Relaxed structures: Sb2AsTe

The As and Te atoms of Sb2AsTe were arranged in different patterns on the sites that they share. All patterns used one cell of 16 atoms with 8 of these sites, and the atoms and the lattice relaxed.

Sb2AsTe (R-3m), relaxed in PBEsol (VASP):
{"group": "R-3m", "cell": {"a": 4.124, "c": 21.917}, "sites": [["As", "3a", 0, 0, 0], ["Sb", "6c", 0, 0, 0.2581], ["Te", "3b", 0, 0, 0.5]]}

Sb2AsTe (R-3m), relaxed in r2SCAN (our DFT code):
{"group": "R-3m", "cell": {"a": 4.211, "c": 21.638}, "sites": [["As", "3a", 0, 0, 0], ["Sb", "6c", 0, 0, 0.2583], ["Te", "3b", 0, 0, 0.5]]}

Sb2AsTe (P2/m), P2/m order with 67% unlike pairs, relaxed in PBEsol (VASP):
{"group": "P2/m", "cell": {"a": 4.339, "b": 4.177, "c": 6.024, "beta": 91.23}, "sites": [["As", "1a", 0, 0, 0], ["Sb", "1c", 0, 0, 0.5], ["Sb", "1e", 0.5, 0.5, 0], ["Te", "1h", 0.5, 0.5, 0.5]]}
